Relaxed structures: ZrCuGaS3

One point defect at a time was put into ZrCuGaS3: Cu-on-S antisite (3-fold site); S-on-Cu antisite. The perfect cell has 36 atoms. Its lattice was held, and the atoms relaxed.

ZrCuGaS3 (Cmcm), relaxed in r2SCAN (VASP):
{"group": "Cmcm", "cell": {"a": 3.7, "b": 13.199, "c": 9.758}, "sites": [["Cu", "4c", 0, 0.4625, 0.25], ["Ga", "4c", 0, 0.2618, 0.75], ["S", "4c", 0, 0.0712, 0.25], ["S", "8f", 0, 0.3694, 0.0548], ["Zr", "4a", 0, 0, 0]]}

ZrCuGaS3 (Cmcm), relaxed in PBEsol (VASP):
{"group": "Cmcm", "cell": {"a": 3.624, "b": 12.887, "c": 9.561}, "sites": [["Cu", "4c", 0, 0.4645, 0.25], ["Ga", "4c", 0, 0.2523, 0.75], ["S", "4c", 0, 0.076, 0.25], ["S", "8f", 0, 0.3644, 0.0558], ["Zr", "4a", 0, 0, 0]]}

A neutral Cu-on-S antisite (3-fold site) in ZrCuGaS3 (Cmcm), 36-atom cell, relaxed in r2SCAN (VASP):
36
Lattice="5.5497 -6.5994 0 -5.5497 -6.5994 0 0 0 -9.7577" pbc="T T T"
Zr -0.105 -13.063 -9.73
Zr -1.744 -6.464 -9.73
Zr 1.85 -6.681 -9.613
Cu -3.7 -8.606 -9.213
S -0.043 -8.378 -9.14
S 3.743 -8.378 -9.14
Ga -1.816 -9.797 -8.01
Ga -0.034 -3.198 -8.01
Cu -3.7 -7.101 -7.365
S -0.015 -12.311 -7.245
Cu 0.032 -7.155 -7.228
Cu 3.668 -7.155 -7.228
S -1.835 -5.711 -7.245
S 1.85 -5.742 -7.23
Ga 1.85 -10.259 -6.819
S -3.7 -8.299 -5.372
S -0.012 -8.367 -5.289
S 3.712 -8.367 -5.289
Zr -1.841 -6.614 -4.815
Zr 1.85 -6.632 -4.832
Zr -0.008 -0.014 -4.815
S -3.7 -4.874 -4.288
S 0.021 -4.882 -4.293
S 3.679 -4.882 -4.293
Ga 1.85 -3.189 -3.145
Ga 0.009 -9.588 -2.687
Ga -1.859 -2.989 -2.687
S 1.85 -7.529 -2.36
Cu -0.039 -6.083 -2.388
Cu 3.739 -6.083 -2.388
S -1.852 -7.519 -2.341
Cu -3.7 -6.108 -2.339
S 0.002 -0.92 -2.341
S 0.097 -4.863 -0.468
S 3.603 -4.863 -0.468
S -3.7 -4.916 -0.428

A neutral Cu-on-S antisite (3-fold site) in ZrCuGaS3 (Cmcm), 36-atom cell, relaxed in PBEsol (VASP):
36
Lattice="5.4354 -6.4436 0 -5.4354 -6.4436 0 0 0 -9.5611" pbc="T T T"
Zr -0.082 -12.72 -9.554
Zr -1.73 -6.276 -9.554
Zr 1.812 -6.522 -9.451
Cu -3.624 -8.581 -9.263
S -0.082 -8.175 -8.995
S 3.706 -8.175 -8.995
Ga -1.874 -9.587 -7.529
Ga 0.062 -3.144 -7.529
Cu -3.624 -7.057 -7.356
S 0.037 -11.98 -7.122
Cu 0.008 -6.932 -7.11
Cu 3.615 -6.932 -7.11
S -1.849 -5.536 -7.122
S 1.812 -5.5 -7.102
Ga 1.812 -9.808 -6.695
S -3.624 -8.198 -5.313
S -0.008 -8.23 -5.246
S 3.631 -8.23 -5.246
Zr -1.809 -6.463 -4.735
Zr 1.812 -6.475 -4.734
Zr -0.003 -0.02 -4.735
S -3.624 -4.7 -4.214
S 0 -4.701 -4.215
S 3.623 -4.701 -4.215
Ga 1.812 -3.129 -2.944
Ga 0.026 -9.574 -2.497
Ga -1.838 -3.13 -2.497
S -1.807 -7.394 -2.296
S 1.812 -7.397 -2.322
Cu -3.624 -5.982 -2.316
Cu -0.008 -5.94 -2.339
Cu 3.632 -5.94 -2.339
S -0.005 -0.951 -2.296
S -3.624 -4.629 -0.514
S 0.105 -4.631 -0.47
S 3.519 -4.631 -0.47

A neutral S-on-Cu antisite in ZrCuGaS3 (Cmcm), 36-atom cell, relaxed in r2SCAN (VASP):
{"group": "Amm2", "cell": {"a": 9.758, "b": 11.099, "c": 13.199}, "sites": [["Cu", "2a", 0, 0, 0.7569], ["Cu", "4d", 0, 0.1309, 0.2806], ["Cu", "4e", 0.5, 0.1658, 0.3681], ["Ga", "2a", 0, 0, 0.9709], ["Ga", "2b", 0.5, 0, 0.602], ["Ga", "4d", 0, 0.1909, 0.6027], ["Ga", "4e", 0.5, 0.1535, 0.0981], ["S", "2a", 0, 0, 0.4105], ["S", "2b", 0.5, 0, 0.2639], ["S", "2b", 0.5, 0, 0.8999], ["S", "4c", 0.2193, 0, 0.7053], ["S", "4c", 0.2295, 0, 0.9913], ["S", "4d", 0, 0.1741, 0.879], ["S", "4e", 0.5, 0.19, 0.7401], ["S", "8f", 0.2031, 0.1723, 0.2119], ["S", "8f", 0.3119, 0.1706, 0.4676], ["Zr", "4c", 0.2479, 0, 0.3394], ["Zr", "8f", 0.2777, 0.1572, 0.8421]]}

A neutral S-on-Cu antisite in ZrCuGaS3 (Cmcm), 36-atom cell, relaxed in PBEsol (VASP):
{"group": "Amm2", "cell": {"a": 9.561, "b": 10.871, "c": 12.887}, "sites": [["Cu", "2a", 0, 0, 0.7798], ["Cu", "4d", 0, 0.1329, 0.2833], ["Cu", "4e", 0.5, 0.1656, 0.3657], ["Ga", "2a", 0, 0, 0.9888], ["Ga", "2b", 0.5, 0, 0.5922], ["Ga", "4d", 0, 0.1811, 0.5959], ["Ga", "4e", 0.5, 0.1547, 0.086], ["S", "2a", 0, 0, 0.4167], ["S", "2b", 0.5, 0, 0.2576], ["S", "2b", 0.5, 0, 0.8955], ["S", "4c", 0.2107, 0, 0.7007], ["S", "4c", 0.2375, 0, 0.9969], ["S", "4d", 0, 0.1778, 0.8905], ["S", "4e", 0.5, 0.1878, 0.7354], ["S", "8f", 0.2025, 0.1738, 0.208], ["S", "8f", 0.313, 0.1706, 0.4722], ["Zr", "4c", 0.2499, 0, 0.3379], ["Zr", "8f", 0.2763, 0.1563, 0.8411]]}
